Relaxed structures: Mn2FeCo

In Mn2FeCo, one Mn atom in 16 was replaced by Zn or Re. All runs used one cell of 32 atoms, in which the atoms and the lattice relaxed.

Zn substituting for Mn in Mn2FeCo (I4/mmm), 1 in 16, spin-polarized, relaxed in PBEsol (doubtful):
{"group": "I-4m2", "cell": {"a": 6.952, "c": 13.898}, "sites": [["Co", "8i", 0, 0.2482, 0.6255], ["Co", "8i", 0, 0.2526, 0.1258], ["Fe", "8i", 0, 0.2498, 0.3747], ["Fe", "8i", 0, 0.2546, 0.8728], ["Mn", "2b", 0, 0, 0.5], ["Mn", "2c", 0, 0.5, 0.25], ["Mn", "2d", 0, 0.5, 0.75], ["Mn", "4e", 0, 0, 0.2493], ["Mn", "4f", 0, 0.5, 0.5001], ["Mn", "8g", 0.2447, 0.2447, 0.5], ["Mn", "8h", 0.2492, 0.2508, 0.25], ["Zn", "2a", 0, 0, 0]]}

Re substituting for Mn in Mn2FeCo (I4/mmm), 1 in 16, spin-polarized, relaxed in PBEsol (doubtful):
{"group": "I-4m2", "cell": {"a": 6.969, "c": 13.868}, "sites": [["Co", "8i", 0, 0.2463, 0.3761], ["Co", "8i", 0, 0.2504, 0.8752], ["Fe", "8i", 0, 0.2466, 0.1245], ["Fe", "8i", 0, 0.2504, 0.6245], ["Mn", "2a", 0, 0, 0], ["Mn", "2b", 0, 0, 0.5], ["Mn", "2d", 0, 0.5, 0.75], ["Mn", "4e", 0, 0, 0.2498], ["Mn", "4f", 0, 0.5, 0.0004], ["Mn", "8g", 0.25, 0.25, 0.5], ["Mn", "8h", 0.2454, 0.2546, 0.75], ["Re", "2c", 0, 0.5, 0.25]]}
